Relaxed structures: TaNbCAs

In TaNbCAs, one As atom in 8 was replaced by Si, Ge or Sn. All runs used one cell of 32 atoms, in which the atoms and the lattice relaxed.

TaNbCAs (P-3m1), relaxed in r2SCAN:
{"group": "P-3m1", "cell": {"a": 3.34, "c": 11.832}, "sites": [["As", "2d", "1/3", "2/3", 0.7513], ["C", "1a", 0, 0, 0], ["C", "1b", 0, 0, 0.5], ["Nb", "2d", "1/3", "2/3", 0.4058], ["Ta", "2d", "1/3", "2/3", 0.0939]]}

TaNbCAs (P-3m1), relaxed in PBEsol:
{"group": "P-3m1", "cell": {"a": 3.301, "c": 11.855}, "sites": [["As", "2d", "1/3", "2/3", 0.7507], ["C", "1a", 0, 0, 0], ["C", "1b", 0, 0, 0.5], ["Nb", "2d", "1/3", "2/3", 0.4056], ["Ta", "2d", "1/3", "2/3", 0.0942]]}

TaNbCAs (P-3m1), relaxed in r2SCAN+SOC:
{"group": "P-3m1", "cell": {"a": 3.339, "c": 11.832}, "sites": [["As", "2d", "1/3", "2/3", 0.2487], ["C", "1a", 0, 0, 0], ["C", "1b", 0, 0, 0.5], ["Nb", "2d", "1/3", "2/3", 0.5942], ["Ta", "2d", "1/3", "2/3", 0.9062]]}

TaNbCAs (P-3m1), relaxed in HSE06:
{"group": "P-3m1", "cell": {"a": 3.318, "c": 11.817}, "sites": [["As", "2d", "1/3", "2/3", 0.2495], ["C", "1a", 0, 0, 0], ["C", "1b", 0, 0, 0.5], ["Nb", "2d", "1/3", "2/3", 0.5938], ["Ta", "2d", "1/3", "2/3", 0.9058]]}

TaNbCAs (P-3m1), relaxed in HISS:
{"group": "P-3m1", "cell": {"a": 3.311, "c": 11.759}, "sites": [["As", "2d", "1/3", "2/3", 0.7506], ["C", "1a", 0, 0, 0], ["C", "1b", 0, 0, 0.5], ["Nb", "2d", "1/3", "2/3", 0.4062], ["Ta", "2d", "1/3", "2/3", 0.0943]]}

Si substituting for As in TaNbCAs (P-3m1), 1 in 8, relaxed in r2SCAN:
{"group": "P3m1", "cell": {"a": 6.659, "c": 11.861}, "sites": [["As", "1c", "2/3", "1/3", 0.2486], ["As", "3d", 0.1669, 0.3338, 0.2488], ["As", "3d", 0.5007, 0.0014, 0.7513], ["C", "1b", "1/3", "2/3", 0.5001], ["C", "1b", "1/3", "2/3", 0.9994], ["C", "3d", 0.332, 0.166, 0], ["C", "3d", 0.3321, 0.166, 0.5002], ["Nb", "1a", 0, 0, 0.4055], ["Nb", "1c", "2/3", "1/3", 0.5936], ["Nb", "3d", 0.1652, 0.3304, 0.5958], ["Nb", "3d", 0.5004, 0.0009, 0.4056], ["Si", "1a", 0, 0, 0.7505], ["Ta", "1a", 0, 0, 0.0944], ["Ta", "1c", "2/3", "1/3", 0.9068], ["Ta", "3d", 0.165, 0.3301, 0.9047], ["Ta", "3d", 0.5003, 0.0007, 0.094]]}

Si substituting for As in TaNbCAs (P-3m1), 1 in 8, relaxed in PBEsol:
{"group": "P3m1", "cell": {"a": 6.583, "c": 11.886}, "sites": [["As", "1c", "2/3", "1/3", 0.2492], ["As", "3d", 0.1669, 0.3338, 0.2494], ["As", "3d", 0.5006, 0.0013, 0.7507], ["C", "1b", "1/3", "2/3", 0.5001], ["C", "1b", "1/3", "2/3", 0.9995], ["C", "3d", 0.3321, 0.1661, 0], ["C", "3d", 0.3322, 0.1661, 0.5003], ["Nb", "1a", 0, 0, 0.4055], ["Nb", "1c", "2/3", "1/3", 0.5937], ["Nb", "3d", 0.1658, 0.3316, 0.5956], ["Nb", "3d", 0.5003, 0.0005, 0.4055], ["Si", "1a", 0, 0, 0.7501], ["Ta", "1a", 0, 0, 0.0944], ["Ta", "1c", "2/3", "1/3", 0.9065], ["Ta", "3d", 0.1656, 0.3312, 0.9047], ["Ta", "3d", 0.5001, 0.0002, 0.0943]]}

Si substituting for As in TaNbCAs (P-3m1), 1 in 8, relaxed in r2SCAN+SOC:
{"group": "P3m1", "cell": {"a": 6.657, "c": 11.863}, "sites": [["As", "1c", "2/3", "1/3", 0.2485], ["As", "3d", 0.1669, 0.3339, 0.2488], ["As", "3d", 0.5007, 0.0014, 0.7513], ["C", "1b", "1/3", "2/3", 0.5001], ["C", "1b", "1/3", "2/3", 0.9994], ["C", "3d", 0.332, 0.166, 0], ["C", "3d", 0.3321, 0.166, 0.5002], ["Nb", "1a", 0, 0, 0.4055], ["Nb", "1c", "2/3", "1/3", 0.5936], ["Nb", "3d", 0.1652, 0.3305, 0.5958], ["Nb", "3d", 0.5004, 0.0008, 0.4056], ["Si", "1a", 0, 0, 0.7506], ["Ta", "1a", 0, 0, 0.0943], ["Ta", "1c", "2/3", "1/3", 0.9069], ["Ta", "3d", 0.165, 0.3301, 0.9048], ["Ta", "3d", 0.5003, 0.0006, 0.0939]]}

Si substituting for As in TaNbCAs (P-3m1), 1 in 8, relaxed in HSE06:
{"group": "P3m1", "cell": {"a": 6.615, "c": 11.849}, "sites": [["As", "1c", "2/3", "1/3", 0.2494], ["As", "3d", 0.1669, 0.3339, 0.2496], ["As", "3d", 0.5007, 0.0015, 0.7504], ["C", "1b", "1/3", "2/3", 0.5001], ["C", "1b", "1/3", "2/3", 0.9995], ["C", "3d", 0.3319, 0.166, 0], ["C", "3d", 0.3321, 0.166, 0.5002], ["Nb", "1a", 0, 0, 0.406], ["Nb", "1c", "2/3", "1/3", 0.5931], ["Nb", "3d", 0.1655, 0.3309, 0.5952], ["Nb", "3d", 0.5005, 0.0011, 0.406], ["Si", "1a", 0, 0, 0.7498], ["Ta", "1a", 0, 0, 0.0946], ["Ta", "1c", "2/3", "1/3", 0.9066], ["Ta", "3d", 0.1654, 0.3308, 0.9045], ["Ta", "3d", 0.5003, 0.0007, 0.0944]]}

Si substituting for As in TaNbCAs (P-3m1), 1 in 8, relaxed in HISS:
{"group": "P3m1", "cell": {"a": 6.601, "c": 11.792}, "sites": [["As", "1c", "2/3", "1/3", 0.2492], ["As", "3d", 0.1669, 0.3339, 0.2495], ["As", "3d", 0.5008, 0.0016, 0.7506], ["C", "1b", "1/3", "2/3", 0.5001], ["C", "1b", "1/3", "2/3", 0.9995], ["C", "3d", 0.3318, 0.1659, 0], ["C", "3d", 0.332, 0.166, 0.5002], ["Nb", "1a", 0, 0, 0.406], ["Nb", "1c", "2/3", "1/3", 0.593], ["Nb", "3d", 0.1654, 0.3308, 0.5951], ["Nb", "3d", 0.5006, 0.0012, 0.406], ["Si", "1a", 0, 0, 0.7498], ["Ta", "1a", 0, 0, 0.0948], ["Ta", "1c", "2/3", "1/3", 0.9066], ["Ta", "3d", 0.1654, 0.3307, 0.9045], ["Ta", "3d", 0.5004, 0.0008, 0.0945]]}

Ge substituting for As in TaNbCAs (P-3m1), 1 in 8, relaxed in r2SCAN:
{"group": "P3m1", "cell": {"a": 6.665, "c": 11.878}, "sites": [["As", "1c", "2/3", "1/3", 0.2486], ["As", "3d", 0.1668, 0.3335, 0.2488], ["As", "3d", 0.5002, 0.0005, 0.7514], ["C", "1b", "1/3", "2/3", 0.0006], ["C", "1b", "1/3", "2/3", 0.4991], ["C", "3d", 0.3322, 0.1661, 0.0001], ["C", "3d", 0.3324, 0.1662, 0.5001], ["Ge", "1a", 0, 0, 0.7504], ["Nb", "1a", 0, 0, 0.4055], ["Nb", "1c", "2/3", "1/3", 0.5936], ["Nb", "3d", 0.1666, 0.3332, 0.5943], ["Nb", "3d", 0.5006, 0.0012, 0.4051], ["Ta", "1a", 0, 0, 0.0943], ["Ta", "1c", "2/3", "1/3", 0.9068], ["Ta", "3d", 0.1666, 0.3333, 0.9062], ["Ta", "3d", 0.5004, 0.0009, 0.0945]]}

Ge substituting for As in TaNbCAs (P-3m1), 1 in 8, relaxed in PBEsol:
{"group": "P3m1", "cell": {"a": 6.588, "c": 11.902}, "sites": [["As", "1c", "2/3", "1/3", 0.2492], ["As", "3d", 0.1667, 0.3334, 0.2494], ["As", "3d", 0.5001, 0.0003, 0.7507], ["C", "1b", "1/3", "2/3", 0.0007], ["C", "1b", "1/3", "2/3", 0.4989], ["C", "3d", 0.3325, 0.1662, 0.0001], ["C", "3d", 0.3326, 0.1663, 0.5001], ["Ge", "1a", 0, 0, 0.7499], ["Nb", "1a", 0, 0, 0.4055], ["Nb", "1c", "2/3", "1/3", 0.5938], ["Nb", "3d", 0.167, 0.334, 0.5941], ["Nb", "3d", 0.5005, 0.001, 0.405], ["Ta", "1a", 0, 0, 0.0944], ["Ta", "1c", "2/3", "1/3", 0.9065], ["Ta", "3d", 0.167, 0.3339, 0.9062], ["Ta", "3d", 0.5003, 0.0006, 0.0948]]}

Ge substituting for As in TaNbCAs (P-3m1), 1 in 8, relaxed in r2SCAN+SOC:
{"group": "P3m1", "cell": {"a": 6.662, "c": 11.881}, "sites": [["As", "1c", "2/3", "1/3", 0.2485], ["As", "3d", 0.1668, 0.3335, 0.2488], ["As", "3d", 0.5002, 0.0005, 0.7514], ["C", "1b", "1/3", "2/3", 0.0006], ["C", "1b", "1/3", "2/3", 0.499], ["C", "3d", 0.3323, 0.1661, 0.0001], ["C", "3d", 0.3324, 0.1662, 0.5001], ["Ge", "1a", 0, 0, 0.7504], ["Nb", "1a", 0, 0, 0.4055], ["Nb", "1c", "2/3", "1/3", 0.5936], ["Nb", "3d", 0.1666, 0.3333, 0.5943], ["Nb", "3d", 0.5006, 0.0011, 0.4051], ["Ta", "1a", 0, 0, 0.0942], ["Ta", "1c", "2/3", "1/3", 0.9069], ["Ta", "3d", 0.1666, 0.3333, 0.9063], ["Ta", "3d", 0.5004, 0.0009, 0.0944]]}

Ge substituting for As in TaNbCAs (P-3m1), 1 in 8, relaxed in HSE06:
{"group": "P3m1", "cell": {"a": 6.62, "c": 11.868}, "sites": [["As", "1c", "2/3", "1/3", 0.2494], ["As", "3d", 0.1668, 0.3335, 0.2496], ["As", "3d", 0.5002, 0.0005, 0.7505], ["C", "1b", "1/3", "2/3", 0.0007], ["C", "1b", "1/3", "2/3", 0.499], ["C", "3d", 0.3323, 0.1661, 0.0002], ["C", "3d", 0.3324, 0.1662, 0.5], ["Ge", "1a", 0, 0, 0.7496], ["Nb", "1a", 0, 0, 0.406], ["Nb", "1c", "2/3", "1/3", 0.5931], ["Nb", "3d", 0.1668, 0.3336, 0.5936], ["Nb", "3d", 0.5007, 0.0014, 0.4054], ["Ta", "1a", 0, 0, 0.0945], ["Ta", "1c", "2/3", "1/3", 0.9066], ["Ta", "3d", 0.1669, 0.3337, 0.9061], ["Ta", "3d", 0.5004, 0.0009, 0.0949]]}

Ge substituting for As in TaNbCAs (P-3m1), 1 in 8, relaxed in HISS:
{"group": "P3m1", "cell": {"a": 6.607, "c": 11.808}, "sites": [["As", "1c", "2/3", "1/3", 0.2492], ["As", "3d", 0.1668, 0.3336, 0.2495], ["As", "3d", 0.5003, 0.0006, 0.7507], ["C", "1b", "1/3", "2/3", 0.0006], ["C", "1b", "1/3", "2/3", 0.4991], ["C", "3d", 0.3322, 0.1661, 0.0002], ["C", "3d", 0.3324, 0.1662, 0.5], ["Ge", "1a", 0, 0, 0.7497], ["Nb", "1a", 0, 0, 0.406], ["Nb", "1c", "2/3", "1/3", 0.593], ["Nb", "3d", "1/6", 0.3333, 0.5937], ["Nb", "3d", 0.5007, 0.0014, 0.4055], ["Ta", "1a", 0, 0, 0.0947], ["Ta", "1c", "2/3", "1/3", 0.9065], ["Ta", "3d", 0.1668, 0.3335, 0.9059], ["Ta", "3d", 0.5005, 0.001, 0.0949]]}

Sn substituting for As in TaNbCAs (P-3m1), 1 in 8, relaxed in r2SCAN:
{"group": "P3m1", "cell": {"a": 6.672, "c": 12.014}, "sites": [["As", "1c", "2/3", "1/3", 0.2486], ["As", "3d", 0.0017, 0.5009, 0.7518], ["As", "3d", 0.1664, 0.3327, 0.2488], ["C", "1b", "1/3", "2/3", 0.0066], ["C", "1b", "1/3", "2/3", 0.4931], ["C", "3d", 0.3328, 0.1664, 0.0018], ["C", "3d", 0.3332, 0.1666, 0.4985], ["Nb", "1a", 0, 0, 0.4043], ["Nb", "1c", "2/3", "1/3", 0.5923], ["Nb", "3d", 0.1709, 0.3419, 0.5879], ["Nb", "3d", 0.5016, 0.0033, 0.4026], ["Sn", "1a", 0, 0, 0.7497], ["Ta", "1a", 0, 0, 0.0951], ["Ta", "1c", "2/3", "1/3", 0.9082], ["Ta", "3d", 0.171, 0.342, 0.9125], ["Ta", "3d", 0.5015, 0.003, 0.0967]]}

Sn substituting for As in TaNbCAs (P-3m1), 1 in 8, relaxed in PBEsol:
{"group": "P3m1", "cell": {"a": 6.589, "c": 12.06}, "sites": [["As", "1c", "2/3", "1/3", 0.2493], ["As", "3d", 0.0023, 0.5011, 0.7511], ["As", "3d", 0.1663, 0.3325, 0.2494], ["C", "1b", "1/3", "2/3", 0.007], ["C", "1b", "1/3", "2/3", 0.4927], ["C", "3d", 0.3332, 0.1666, 0.0019], ["C", "3d", 0.3335, 0.1667, 0.4984], ["Nb", "1a", 0, 0, 0.4043], ["Nb", "1c", "2/3", "1/3", 0.5924], ["Nb", "3d", 0.1713, 0.3426, 0.5877], ["Nb", "3d", 0.5016, 0.0032, 0.4022], ["Sn", "1a", 0, 0, 0.7494], ["Ta", "1a", 0, 0, 0.0954], ["Ta", "1c", "2/3", "1/3", 0.9078], ["Ta", "3d", 0.1711, 0.3423, 0.9126], ["Ta", "3d", 0.5014, 0.0028, 0.0972]]}

Sn substituting for As in TaNbCAs (P-3m1), 1 in 8, relaxed in r2SCAN+SOC:
{"group": "P3m1", "cell": {"a": 6.668, "c": 12.023}, "sites": [["As", "1c", "2/3", "1/3", 0.2487], ["As", "3d", 0.0017, 0.5009, 0.7518], ["As", "3d", 0.1664, 0.3327, 0.2488], ["C", "1b", "1/3", "2/3", 0.0067], ["C", "1b", "1/3", "2/3", 0.4931], ["C", "3d", 0.3327, 0.1664, 0.0018], ["C", "3d", 0.3331, 0.1666, 0.4985], ["Nb", "1a", 0, 0, 0.4043], ["Nb", "1c", "2/3", "1/3", 0.5922], ["Nb", "3d", 0.171, 0.3419, 0.5879], ["Nb", "3d", 0.5016, 0.0032, 0.4026], ["Sn", "1a", 0, 0, 0.7498], ["Ta", "1a", 0, 0, 0.0951], ["Ta", "1c", "2/3", "1/3", 0.9083], ["Ta", "3d", 0.171, 0.3421, 0.9126], ["Ta", "3d", 0.5015, 0.003, 0.0966]]}

Sn substituting for As in TaNbCAs (P-3m1), 1 in 8, relaxed in HSE06:
{"group": "P3m1", "cell": {"a": 6.627, "c": 12.007}, "sites": [["As", "1c", "2/3", "1/3", 0.2495], ["As", "3d", 0.0017, 0.5009, 0.751], ["As", "3d", 0.1664, 0.3327, 0.2497], ["C", "1b", "1/3", "2/3", 0.0066], ["C", "1b", "1/3", "2/3", 0.493], ["C", "3d", 0.333, 0.1665, 0.0019], ["C", "3d", 0.3333, 0.1666, 0.4985], ["Nb", "1a", 0, 0, 0.4049], ["Nb", "1c", "2/3", "1/3", 0.5917], ["Nb", "3d", 0.171, 0.3421, 0.5873], ["Nb", "3d", 0.5017, 0.0034, 0.403], ["Sn", "1a", 0, 0, 0.749], ["Ta", "1a", 0, 0, 0.0954], ["Ta", "1c", "2/3", "1/3", 0.9079], ["Ta", "3d", 0.171, 0.342, 0.9124], ["Ta", "3d", 0.5014, 0.0028, 0.097]]}

Sn substituting for As in TaNbCAs (P-3m1), 1 in 8, relaxed in HISS:
{"group": "P3m1", "cell": {"a": 6.614, "c": 11.946}, "sites": [["As", "1c", "2/3", "1/3", 0.2493], ["As", "3d", 0.0015, 0.5007, 0.7512], ["As", "3d", 0.1664, 0.3328, 0.2496], ["C", "1b", "1/3", "2/3", 0.0065], ["C", "1b", "1/3", "2/3", 0.4931], ["C", "3d", 0.3329, 0.1664, 0.0019], ["C", "3d", 0.3332, 0.1666, 0.4984], ["Nb", "1a", 0, 0, 0.4049], ["Nb", "1c", "2/3", "1/3", 0.5916], ["Nb", "3d", 0.1709, 0.3418, 0.5872], ["Nb", "3d", 0.5017, 0.0035, 0.4031], ["Sn", "1a", 0, 0, 0.749], ["Ta", "1a", 0, 0, 0.0955], ["Ta", "1c", "2/3", "1/3", 0.9079], ["Ta", "3d", 0.171, 0.3419, 0.9123], ["Ta", "3d", 0.5014, 0.0027, 0.097]]}
